Relaxed structures: MoVS2Te2

One point defect at a time was put into MoVS2Te2: V vacancy; Mo-on-V antisite; Te vacancy (next to 3 Mo). The perfect cell has 24 atoms. Its lattice was held, and the atoms relaxed.

A neutral Mo-on-V antisite in MoVS2Te2 (P3m1), 24-atom cell, spin-polarized, relaxed in PBE+D3(BJ):
{"group": "P3m1", "cell": {"a": 6.658, "c": 12.753}, "sites": [["Mo", "1a", 0, 0, 0.2237], ["Mo", "1c", "2/3", "1/3", 0.7783], ["Mo", "3d", 0.5, 0, 0.2236], ["S", "1a", 0, 0, 0.8821], ["S", "1c", "2/3", "1/3", 0.1085], ["S", "3d", 0.0074, 0.5037, 0.8852], ["S", "3d", 0.1666, 0.3332, 0.1087], ["Te", "1a", 0, 0, 0.631], ["Te", "1c", "2/3", "1/3", 0.3738], ["Te", "3d", 0.0032, 0.5016, 0.6305], ["Te", "3d", 0.1667, 0.3334, 0.3737], ["V", "3d", 0.167, 0.3339, 0.7793]]}

A neutral Te vacancy (next to 3 Mo) in MoVS2Te2 (P3m1), 24-atom cell, spin-polarized, relaxed in PBE+D3(BJ):
{"group": "P3m1", "cell": {"a": 6.658, "c": 12.753}, "sites": [["Mo", "1a", 0, 0, 0.2223], ["Mo", "3d", 0.5069, 0.0139, 0.2238], ["S", "1a", 0, 0, 0.8832], ["S", "1c", "2/3", "1/3", 0.1055], ["S", "3d", 0.0004, 0.5002, 0.8834], ["S", "3d", 0.1709, 0.3418, 0.1099], ["Te", "1a", 0, 0, 0.6321], ["Te", "3d", 0.1658, 0.3316, 0.373], ["Te", "3d", 0.5006, 0.0012, 0.6315], ["V", "1c", "2/3", "1/3", 0.7803], ["V", "3d", 0.1669, 0.3338, 0.7795]]}
